Mo4Mn6Fe7C5 (Cm)

The starting structure is that of Mo6Fe11C5 (C2/m), with the Fe on one of its sites replaced by Mn, and the Mo on one of its sites replaced by Mn.

Method
VASP relaxed the atoms and the lattice in PBE, with PBE PAW potentials (C, Mn_pv, Fe_pv, Mo_pv), a 520 eV cutoff, Gaussian smearing of 0.1 eV and 5×5×5 k-points along the computed cell's own vectors. The spins are collinear and spin–orbit coupling is left out, so no moment has an orbital part. An atom's moment is the part within a sphere round it, so the atoms' moments needn't add up to the cell's. In a test, such moments on V to Ni lay typically 0.2 to 0.4 μB from measured ordered moments. In a test, a search of spin orders like the one below ended with antiparallel spins for three in four known antiferromagnets, and with parallel ones for seven in eight ferromagnets.

Computing times, on virtual CPUs of a shared Intel Xeon server
Method | k-points | Work | Runs | Total CPU time
PBE (VASP) | 5×5×5 | 1 cell of 22 atoms, relaxed | 9 | 27 h
A total includes any relaxation, mostly from another method's geometry, and further runs for band edges, spin states, other properties or references, whose cells and meshes can differ.

The relaxed crystal lies within 0.1 Å of the higher symmetry C2/m. In a test of crystals so near a higher symmetry, about one in twenty had stopped over 1 meV per atom short of its minimum. The PBE formation energy is against the pure elements, each relaxed by the same method, and has no fitted corrections. In a test on known compounds, such values lay typically 0.05 eV per atom from measured enthalpies, and over 0.18 in one case of ten. It doesn't show whether the crystal is stable against other compounds.

Structure
The crystal is monoclinic, Cm (No. 8), with a = 10.818 Å, b = 7.513 Å, c = 6.525 Å, β = 120.4°. These and the sites are of the conventional cell, and the computed one has 22 atoms.

Element | Site | Position | Spin moment in PBE (μB)
C | 4b | 0.1987, 0.2521, 0.6961 | 0.05
C | 4b | 0.3011, 0.2483, 0.3053 | 0.00
C | 2a | 0.9998, 0, 0.9997 | −0.02
Mn | 4b | 0.3572, 0.1600, 0.6238 | −0.22
Mn | 4b | 0.1422, 0.3393, 0.3756 | −0.24
Mn | 2a | 0.6156, 0, 0.7097 | −2.44
Mn | 2a | 0.3843, 0, 0.2925 | 2.38
Fe | 2a | 0.7690, 0, 0.2201 | −0.58
Fe | 2a | 0.1372, 0, 0.3358 | 1.74
Fe | 2a | 0.8614, 0, 0.6624 | 1.62
Fe | 4b | 0.4997, 0.3393, 0.4989 | −0.89
Fe | 2a | 0.2341, 0, 0.7868 | −1.05
Fe | 2a | 0.5022, 0, 0.9974 | 1.70
Mo | 4b | 0.1135, 0.2042, 0.9558 | 0.05
Mo | 4b | 0.3857, 0.2957, 0.0422 | −0.04

Results
Property | Method and value
Net spin moment of the 22-atom cell | PBE gives 0.78 μB
Formation energy | PBE gives −0.008 eV/atom
Volume | PBE gives 10.39 Å³ per atom

In PBE the state given has antiparallel spins that don't cancel, and no gap or one of under 0.1 eV. Its spins started with sizes of 4 μB on Mn and 3 μB on Fe. The crystal was first relaxed from a start with parallel spins, and two other patterns of signs were then tried at that geometry. The lower lay 7 meV per atom of Fe or Mn below the first state, so it was relaxed in its turn and is the one given. The first had antiparallel spins that don't cancel, with a net moment of 7.00 μB for this cell. So small a difference leaves the true order open. The relaxation kept the symmetry of the atoms and their starting spins. Any distortions of under 0.02 Å were then averaged out. The crystal started in the space group C2/m and ended in Cm. That change may belong to this one state at 0 K, and need not be seen in a sample.